Computed properties of Sr3ZrRhO7 (I4mm)

Sr3ZrRhO7 was built from Sr3ZrRuO7 (I4mm; itself made from Sr3Ru2O7 by substitution) by replacing Ru by Rh.

PBEsol: plane-wave DFT, gave the structure
SevenNet-0: machine-learned potential, relaxed for itself
r2SCAN: meta-GGA DFT, at the PBEsol geometry

Computing times, on virtual CPUs of a shared Intel Xeon (Granite Rapids) server
Method | k-points | One run
PBEsol | 8×8×8 | 2.8 min on 2 CPUs
r2SCAN | 8×8×8 | 3 min on 4 CPUs
HSE06 | 5×5×5 | 2 min on 16 CPUs
SevenNet-0 | n/a | under 1 s on 1 CPU
One run is the wall time to compute the 12-atom cell from scratch, at fixed geometry with those k-points, plus any analysis of its bands, orbitals and charges, which differs between methods.

A machine-learned potential finds that this structure, once disturbed, distorts and gains at least 30 meV per atom. The density of states is a broadened average over interpolated bands, and can be 20% or more from the value at the Fermi level itself. Bulk Sr3ZrRhO7 was computed with parallel spins. At its relaxed geometry under PBEsol, the lower of two antiparallel starts ends within 15 meV per magnetic atom, so the true order is left open.

The crystal is tetragonal (I4mm). Its primitive cell in fractional coordinates:
a, b, c = 4.02, 4.02, 10.634 Å; α, β, γ = 100.9°, 79.1°, 90°
O 0.9021 0.5979 0.1958
O 0.4021 0.0979 0.1958
O 0.0963 0.4037 0.8074
O 0.5963 0.9037 0.8074
O 0.7996 0.2004 0.4008
O 0.0037 0.9963 0.9927
O 0.1967 0.8033 0.6066
Sr 0.5059 0.4941 0.9881
Sr 0.6826 0.3174 0.6347
Sr 0.3125 0.6875 0.3751
Zr 0.9018 0.0982 0.1963
Rh 0.1004 0.8996 0.7992

Formation energy (eV/atom): PBEsol gives −2.554, SevenNet-0 gives −2.481
Spin moment per atom (μB): PBEsol gives 0.09, r2SCAN gives 0.10
Volume per atom (Å³): PBEsol gives 13.80, SevenNet-0 gives 14.61
Density of states within 0.4 eV of E_F (states/eV per atom): PBEsol gives 0.37, r2SCAN gives 0.28

It has no band gap in PBEsol.

At 0 K, SevenNet-0 finds a vibration that is very soft or unstable.